Relaxed structures: HfZr3Bi4

One point defect at a time was put into HfZr3Bi4: Hf-on-Zr antisite (next to 6 Bi, 2 Hf and 2 Zr); Zr vacancy (next to 6 Bi, 1 Hf and 3 Zr); Zr-on-Hf antisite. The perfect cell has 32 atoms. Its lattice was held, and the atoms relaxed.

HfZr3Bi4 (Pmmn), relaxed in r2SCAN:
{"group": "Pmmn", "origin": 2, "cell": {"a": 5.593, "b": 11.186, "c": 6.591}, "sites": [["Bi", "2a", 0.25, 0.25, 0.3168], ["Bi", "2b", 0.25, 0.75, 0.3151], ["Bi", "4e", 0.25, 0.0014, 0.6837], ["Hf", "2a", 0.25, 0.25, 0.8569], ["Zr", "2b", 0.25, 0.75, 0.8505], ["Zr", "4e", 0.25, 0.5002, 0.1478]]}

A neutral Hf-on-Zr antisite (next to 6 Bi, 2 Hf and 2 Zr) in HfZr3Bi4 (Pmmn), 32-atom cell, relaxed in r2SCAN:
32
Lattice="-5.5933 0 6.5909 5.5933 0 6.5909 0 11.186 0" pbc="T T T"
Zr 0.002 2.796 0.974
Zr 0.002 8.39 0.974
Bi 0.007 0 2.087
Bi -0.001 5.593 2.078
Bi -2.797 0 4.524
Bi 2.797 0 4.502
Bi -0.003 2.781 4.507
Bi -2.797 5.593 4.508
Bi 2.797 5.593 4.504
Bi -0.003 8.405 4.507
Hf -0.002 0 5.649
Zr -2.797 2.793 5.625
Zr 2.797 2.793 5.612
Zr -0.001 5.593 5.607
Zr -2.797 8.393 5.625
Zr 2.797 8.393 5.612
Hf -2.797 5.593 7.54
Hf 2.797 5.593 7.536
Hf -2.797 0 7.559
Zr 2.797 0 7.563
Zr -0.002 2.796 7.565
Zr -0.002 8.39 7.565
Bi -0.007 0 8.678
Bi -2.797 2.801 8.681
Bi 2.797 2.809 8.671
Bi 0.001 5.593 8.669
Bi -2.797 8.385 8.681
Bi 2.797 8.377 8.671
Bi 0.003 2.781 11.098
Bi 0.003 8.405 11.098
Hf 0.002 0 12.24
Zr 0.001 5.593 12.198

A neutral Hf-on-Zr antisite (next to 6 Bi, 2 Hf and 2 Zr) in HfZr3Bi4 (Pmmn), 32-atom cell, relaxed in PBEsol:
32
Lattice="-5.5568 0 6.3383 5.5568 0 6.3383 0 11.116 0" pbc="T T T"
Zr 0.002 2.777 0.937
Zr 0.002 8.339 0.937
Bi 0.001 0 2.09
Bi 0 5.558 2.077
Bi 2.778 0 4.249
Bi -2.778 0 4.271
Bi -0.002 2.77 4.258
Bi -2.778 5.558 4.25
Bi 2.778 5.558 4.251
Bi -0.002 8.346 4.258
Hf -0.003 0 5.431
Zr -2.778 2.776 5.408
Zr 2.778 2.779 5.398
Zr 0 5.558 5.397
Zr -2.778 8.34 5.408
Zr 2.778 8.337 5.398
Hf -2.778 5.558 7.249
Hf -2.778 0 7.272
Zr 2.778 0 7.266
Zr -0.002 2.777 7.275
Hf 2.778 5.558 7.251
Zr -0.002 8.339 7.275
Bi -0.001 0 8.429
Bi -2.778 2.784 8.423
Bi 2.778 2.784 8.416
Bi 0 5.558 8.415
Bi -2.778 8.332 8.423
Bi 2.778 8.332 8.416
Bi 0.002 2.77 10.597
Bi 0.002 8.346 10.597
Zr 0 5.558 11.735
Hf 0.003 0 11.769

A neutral Zr vacancy (next to 6 Bi, 1 Hf and 3 Zr) in HfZr3Bi4 (Pmmn), 32-atom cell, relaxed in r2SCAN:
31
Lattice="-5.5933 0 6.5909 5.5933 0 6.5909 0 11.186 0" pbc="T T T"
Zr 0.006 2.8 0.966
Zr 0.025 8.387 1.036
Bi -0.02 0.006 2.058
Bi 0.005 5.585 2.054
Bi -2.797 0.033 4.54
Bi -0.024 2.781 4.492
Bi -2.797 5.556 4.49
Bi 2.797 11.055 4.531
Bi 2.797 5.752 4.592
Bi 0.175 8.408 4.623
Zr -2.797 8.391 5.429
Zr 2.797 2.804 5.527
Hf -0.008 0.013 5.625
Zr -0.014 5.581 5.587
Zr -2.797 2.795 5.708
Zr 2.797 0.045 7.525
Hf 2.797 5.531 7.548
Hf -2.797 5.576 7.545
Zr -2.797 0.013 7.63
Zr -0.006 2.8 7.557
Zr -0.025 8.387 7.627
Bi -2.797 8.365 8.522
Bi 0.02 0.006 8.649
Bi 2.797 2.793 8.614
Bi -0.005 5.585 8.645
Bi 2.797 8.374 8.697
Bi -2.797 2.823 8.787
Bi 0.024 2.781 11.082
Bi -0.175 8.408 11.214
Hf 0.008 0.013 12.216
Zr 0.014 5.581 12.178

A neutral Zr vacancy (next to 6 Bi, 1 Hf and 3 Zr) in HfZr3Bi4 (Pmmn), 32-atom cell, relaxed in PBEsol:
31
Lattice="-5.5568 0 6.3383 5.5568 0 6.3383 0 11.116 0" pbc="T T T"
Zr -0.002 2.782 0.939
Zr 0.048 8.337 0.967
Bi -0.009 0.004 2.072
Bi -0.002 5.556 2.06
Bi -2.778 5.55 4.24
Bi -2.778 0.005 4.267
Bi -0.011 2.769 4.253
Bi 2.778 5.694 4.298
Bi 0.125 8.348 4.318
Bi 2.778 10.994 4.295
Zr -2.778 8.336 5.307
Hf -0.012 0.009 5.412
Zr 2.778 2.784 5.365
Zr -0.016 5.547 5.379
Zr -2.778 2.778 5.461
Hf 2.778 5.488 7.235
Zr -2.778 0.001 7.319
Zr 2.778 0.055 7.254
Zr 0.002 2.782 7.278
Hf -2.778 5.561 7.271
Zr -0.048 8.337 7.305
Bi -2.778 8.327 8.344
Bi 2.778 8.322 8.349
Bi 0.009 0.004 8.41
Bi 2.778 2.78 8.415
Bi 0.002 5.556 8.399
Bi -2.778 2.795 8.502
Bi 0.011 2.769 10.591
Bi -0.125 8.348 10.656
Zr 0.016 5.547 11.717
Hf 0.012 0.009 11.75

A neutral Zr-on-Hf antisite in HfZr3Bi4 (Pmmn), 32-atom cell, relaxed in r2SCAN:
32
Lattice="-5.5933 0 6.5909 5.5933 0 6.5909 0 11.186 0" pbc="T T T"
Zr -0.002 2.796 0.975
Zr -0.002 8.39 0.975
Bi 0 0 2.086
Bi -0.004 5.593 2.077
Bi -2.797 0 4.51
Bi 2.797 0 4.511
Bi 0.003 2.781 4.506
Bi -2.797 5.593 4.487
Bi 2.797 5.593 4.521
Bi 0.003 8.405 4.506
Hf 0.001 0 5.645
Zr -2.797 2.792 5.607
Zr 2.797 2.793 5.622
Zr 0 5.593 5.604
Zr -2.797 8.394 5.607
Zr 2.797 8.393 5.622
Zr -2.797 5.593 7.548
Zr -2.797 0 7.571
Zr 2.797 0 7.573
Zr 0.002 2.796 7.566
Hf 2.797 5.593 7.555
Zr 0.002 8.39 7.566
Bi 0 0 8.677
Bi -2.797 2.802 8.669
Bi 2.797 2.807 8.68
Bi 0.004 5.593 8.668
Bi -2.797 8.384 8.669
Bi 2.797 8.379 8.68
Bi -0.003 2.781 11.097
Bi -0.003 8.405 11.097
Hf -0.001 0 12.236
Zr 0 5.593 12.195

A neutral Zr-on-Hf antisite in HfZr3Bi4 (Pmmn), 32-atom cell, relaxed in PBEsol:
32
Lattice="-5.5568 0 6.3383 5.5568 0 6.3383 0 11.116 0" pbc="T T T"
Zr -0.002 2.778 0.937
Zr -0.002 8.338 0.937
Bi 0 0 2.088
Bi 0 5.558 2.075
Bi -2.778 5.558 4.238
Bi -2.778 0 4.261
Bi 2.778 0 4.261
Bi 0.003 2.77 4.257
Bi 2.778 5.558 4.263
Bi 0.003 8.346 4.257
Hf 0 0 5.426
Zr -2.778 2.776 5.395
Zr 2.778 2.779 5.405
Zr 0.003 5.558 5.394
Zr -2.778 8.34 5.395
Zr 2.778 8.337 5.405
Zr -2.778 0 7.281
Zr 2.778 0 7.278
Zr 0.002 2.778 7.275
Zr -2.778 5.558 7.256
Hf 2.778 5.558 7.265
Zr 0.002 8.338 7.275
Bi 0 0 8.426
Bi -2.778 2.784 8.415
Bi 2.778 2.784 8.421
Bi 0 5.558 8.414
Bi -2.778 8.332 8.415
Bi 2.778 8.332 8.421
Bi -0.003 2.77 10.595
Bi -0.003 8.346 10.595
Zr -0.003 5.558 11.732
Hf 0 0 11.765
